Crystal record: Rb2KNaPt2C4 (Cm)

Rb2KNaPt2C4 was modelled from RbKPtC2 (P3m1) by replacing 50% of the K by Na in an ordered pattern.

Structure relaxed by r2SCAN in our DFT code. Relaxed separately: the hybrid HSE06 (VASP) and PBEsol (our DFT code).

Computing times, on virtual CPUs of a shared AMD EPYC server
Method | k-points | One run
r2SCAN (our DFT code) | 6×6×6 | 2.4 min on 1 CPU
PBEsol (our DFT code) | 6×6×6 | 81 s on 1 CPU
r2SCAN+D3(BJ) (our DFT code) | 6×6×6 | 88 s on 1 CPU
mBEEF (VASP) | 6×6×6 | not given
r2SCANh (our DFT code) | 3×3×3 | 64 s on 2 CPUs
HSE06 (VASP) | 3×3×3 | not given
One run is the wall time to compute the 10-atom cell from scratch, at fixed geometry with those k-points, plus any analysis of its bands, orbitals and charges, which differs between methods. Semilocal runs correct the energies, forces and stresses of r2SCANh (our DFT code) and HSE06 (VASP) for a coarse k-mesh, and a single run's time leaves them out.

Spin-orbit coupling is left out of the properties listed below, though the crystal holds Pt. The formation energy's elemental references include diamond-cubic C. The HSE06 k-mesh is coarse, which can put its gap about 0.05 eV off.

The crystal is monoclinic (Cm). Its primitive cell in POSCAR format:
Rb2KNaPt2C4
1.0
5.1791 0 0
-2.5896 4.4895 5.194
2.5896 -4.4774 5.1828
C Na K Rb Pt
4 1 1 2 2
Direct
0.6676 0.2081 0.8728
0.665 0.7055 0.3756
0.6552 0.3172 0.0068
0.6766 0.8388 0.4856
0.3361 0.0938 0.4217
0.3332 0.5597 0.8932
0.9957 0.0087 0.0174
0.0047 0.5203 0.5109
0.6541 0.5054 0.1972
0.6785 0.0294 0.6723

At 0 K, r2SCAN finds no imaginary vibration at the zone centre.

Property | Method and value
Band gap (eV) | r2SCAN gives 0.94, HSE06 gives 1.51, PBEsol gives 0.75
Formation energy (eV/atom) | r2SCAN gives −0.173, HSE06 gives −0.106, PBEsol gives 0.007
Volume per atom (Å³) | r2SCAN gives 24.10, HSE06 gives 24.50, PBEsol gives 23.68
Bulk modulus (GPa) | PBEsol gives 41
Harmonic-mean electron mass (m_e) | r2SCAN gives 0.261, HSE06 gives 0.312, PBEsol gives 0.234
Shear modulus (GPa) | PBEsol gives 17

In r2SCAN the gap is nearly direct in this ordered cell; the valence edge is mainly Pt d and C p. Local-orbital rev-vdW-DF2 in the program CP2K has no result, as its relaxation didn't settle in 14 steps.